C18H12Br4 (P-1)

C18H12Br4 was derived from C18H12F4 (P-1) by replacing F by Br.

r2SCAN+D3(BJ): meta-GGA DFT (our DFT code), gave the structure
HSE06+D3(BJ): hybrid DFT (our DFT code), relaxed for itself

Computing times, on virtual CPUs of a shared AMD EPYC server
Method | k-points | One run
r2SCAN+D3(BJ) (our DFT code) | 3×3×3 | 63 s on 1 CPU
r2SCAN+D3(BJ) (VASP) | 3×3×3 | not given
TM (VASP) | 3×3×3 | not given
r2SCAN+rVV10 (our DFT code) | 3×3×3 | 26 s on 2 CPUs
LC-ωPBE (our DFT code) | 2×2×2 | 2.2 min on 1 CPU
HSE06+D3(BJ) (our DFT code) | 3×3×3 | 78 s on 2 CPUs
One run is the wall time to compute the 34-atom cell from scratch, at fixed geometry with those k-points, plus any analysis of its bands, orbitals and charges, which differs between methods. Semilocal runs correct the energies, forces and stresses of HSE06+D3(BJ) (our DFT code) for a coarse k-mesh, and a single run's time leaves them out.

An atom moved by 1.0 Å as the cell relaxed, so its bonds may not be those that it was built with. The cell's proportions changed by 48% as it relaxed. The formation energy's elemental references include the Br2 molecule and diamond-cubic C. HSE06+D3(BJ) (our DFT code): In tests on layered crystals, this functional made a layer's own lattice about 1% too small, and put the layers about 3% too close. The HSE06+D3(BJ) k-mesh is coarse, which can put its gap about 0.05 eV off.

Property | r2SCAN+D3(BJ) | HSE06+D3(BJ)
Band gap (eV) | 1.46 | 2.08
Formation energy (eV/atom) | −0.026 | 0.012
Volume per atom (Å³) | 12.63 | 12.66

In r2SCAN+D3(BJ) the gap is direct; the valence edge is mainly C p; the conduction edge is mainly C p. LC-ωPBE typically makes a semiconductor's gap 4.5 eV too wide. The hybrid LC-ωPBE in our DFT code disagrees on the band gap, giving 6.51 eV.

At 0 K, rVV10 in our DFT code finds no imaginary vibration at the zone centre.

The crystal is triclinic, P-1 (No. 2), with a = 7.076 Å, b = 7.504 Å, c = 8.941 Å, α = 94.3°, β = 99.5°, γ = 111.9°. Its sites are H 2i (0.205, 0.159, 0.501), 2i (0.282, 0.292, 0.774), 2i (0.659, 0.150, 0.347), 2i (0.204, 0.452, 0.177), 2i (0.046, 0.044, 0.267), 2i (0.079, 0.208, 0.961); C 2i (0.231, 0.310, 0.533), 2i (0.275, 0.383, 0.687), 2i (0.689, 0.423, 0.271), 2i (0.690, 0.302, 0.380), 2i (0.270, 0.622, 0.467), 2i (0.223, 0.425, 0.416), 2i (0.173, 0.347, 0.256), 2i (0.087, 0.157, 0.194), 2i (0.043, 0.095, 0.033); Br 2i (0.637, 0.319, 0.062), 2i (0.280, 0.798, 0.323).